Relaxed structures: CuCNS

In CuCNS, one N atom in 8 was replaced by Ge, Se or Br. All runs used one cell of 32 atoms, in which the atoms and the lattice relaxed.

Ge substituting for N in CuCNS (P63mc), 1 in 8, relaxed in r2SCAN (VASP):
{"group": "P3m1", "cell": {"a": 7.556, "c": 11.133}, "sites": [["C", "1a", 0, 0, 0.6758], ["C", "1c", "2/3", "1/3", 0.2229], ["C", "3d", 0.1812, 0.3624, 0.2228], ["C", "3d", 0.5012, 0.0023, 0.7231], ["Cu", "1a", 0, 0, 0.0301], ["Cu", "1c", "2/3", "1/3", 0.4985], ["Cu", "3d", 0.1723, 0.3445, 0.4962], ["Cu", "3d", 0.5004, 0.0007, 0.9978], ["Ge", "1a", 0, 0, 0.8287], ["N", "1c", "2/3", "1/3", 0.3282], ["N", "3d", 0.1871, 0.3742, 0.3276], ["N", "3d", 0.5014, 0.0027, 0.8283], ["S", "1a", 0, 0, 0.5283], ["S", "1c", "2/3", "1/3", 0.0736], ["S", "3d", 0.17, 0.3399, 0.0746], ["S", "3d", 0.5008, 0.0016, 0.5741]]}

Ge substituting for N in CuCNS (P63mc), 1 in 8, relaxed in PBEsol (Quantum ESPRESSO):
{"group": "P3m1", "cell": {"a": 7.474, "c": 11.083}, "sites": [["C", "1a", 0, 0, 0.6773], ["C", "1c", "2/3", "1/3", 0.2229], ["C", "3d", 0.1821, 0.3641, 0.2225], ["C", "3d", 0.5014, 0.0028, 0.7229], ["Cu", "1a", 0, 0, 0.0327], ["Cu", "1c", "2/3", "1/3", 0.4984], ["Cu", "3d", 0.1729, 0.3459, 0.4958], ["Cu", "3d", 0.5006, 0.0011, 0.9976], ["Ge", "1a", 0, 0, 0.8313], ["N", "1c", "2/3", "1/3", 0.3292], ["N", "3d", 0.187, 0.374, 0.3284], ["N", "3d", 0.5016, 0.0032, 0.8292], ["S", "1a", 0, 0, 0.5289], ["S", "1c", "2/3", "1/3", 0.0723], ["S", "3d", 0.1703, 0.3407, 0.0731], ["S", "3d", 0.5009, 0.0017, 0.5726]]}

Se substituting for N in CuCNS (P63mc), 1 in 8, spin-polarized, relaxed in r2SCAN (VASP):
{"group": "P3m1", "cell": {"a": 7.588, "c": 11.106}, "sites": [["C", "1a", 0, 0, 0.68], ["C", "1c", "2/3", "1/3", 0.2214], ["C", "3d", 0.1817, 0.3635, 0.2213], ["C", "3d", 0.5015, 0.003, 0.7213], ["Cu", "1a", 0, 0, 0.0588], ["Cu", "1c", "2/3", "1/3", 0.4974], ["Cu", "3d", 0.1732, 0.3464, 0.4954], ["Cu", "3d", 0.5019, 0.0038, 0.9963], ["N", "1c", "2/3", "1/3", 0.3269], ["N", "3d", 0.1855, 0.3709, 0.3265], ["N", "3d", 0.5019, 0.0038, 0.8267], ["S", "1a", 0, 0, 0.5345], ["S", "1c", "2/3", "1/3", 0.0717], ["S", "3d", 0.1716, 0.3432, 0.0723], ["S", "3d", 0.501, 0.002, 0.572], ["Se", "1a", 0, 0, 0.8336]]}

Se substituting for N in CuCNS (P63mc), 1 in 8, spin-polarized, relaxed in PBEsol (Quantum ESPRESSO):
{"group": "P3m1", "cell": {"a": 7.504, "c": 11.054}, "sites": [["C", "1a", 0, 0, 0.6826], ["C", "1c", "2/3", "1/3", 0.2211], ["C", "3d", 0.1823, 0.3646, 0.2212], ["C", "3d", 0.5017, 0.0034, 0.721], ["Cu", "1a", 0, 0, 0.0597], ["Cu", "1c", "2/3", "1/3", 0.4969], ["Cu", "3d", 0.1731, 0.3461, 0.4952], ["Cu", "3d", 0.5019, 0.0038, 0.9959], ["N", "1c", "2/3", "1/3", 0.3277], ["N", "3d", 0.1849, 0.3698, 0.3276], ["N", "3d", 0.5021, 0.0041, 0.8274], ["S", "1a", 0, 0, 0.536], ["S", "1c", "2/3", "1/3", 0.0701], ["S", "3d", 0.172, 0.3441, 0.0708], ["S", "3d", 0.5011, 0.0023, 0.5703], ["Se", "1a", 0, 0, 0.8369]]}

Br substituting for N in CuCNS (P63mc), 1 in 8, relaxed in r2SCAN (VASP):
32
Lattice="3.8738 -6.5481 0.1052 -7.7234 0.0139 0.1006 0.1476 0.2629 -10.9299" pbc="T T T"
Cu -5.467 -0.753 -10.766
Br -0.963 -0.374 -9.027
N 0.217 -4.18 -8.947
N -3.558 -3.843 -8.893
N -5.501 -0.829 -8.876
C 0.041 -4.241 -7.792
C -3.725 -4.029 -7.748
C -5.734 -0.928 -7.733
S -2.755 -0.902 -7.096
S -3.992 -4.262 -6.139
S -0.152 -4.307 -6.144
S -5.993 -1.031 -6.102
C -1.916 -1.326 -5.792
Cu 1.446 -5.866 -5.449
Cu -2.122 -5.326 -5.309
Cu -0.313 -2.099 -5.296
Cu -3.875 -1.839 -5.347
N 1.877 -5.459 -3.661
N 0.393 -2.306 -3.542
N -3.962 -2.063 -3.478
N -1.964 -5.332 -3.42
C 1.989 -5.363 -2.499
C 0.359 -2.283 -2.373
C -1.886 -5.377 -2.252
C -3.852 -2.073 -2.314
S 2.128 -5.331 -0.851
S 0.224 -2.174 -0.733
S -3.7 -2.065 -0.668
S -1.787 -5.394 -0.596
Cu -1.752 -1.011 -0.313
Cu 0.219 -4.352 0.097
Cu -3.654 -4.235 0.145
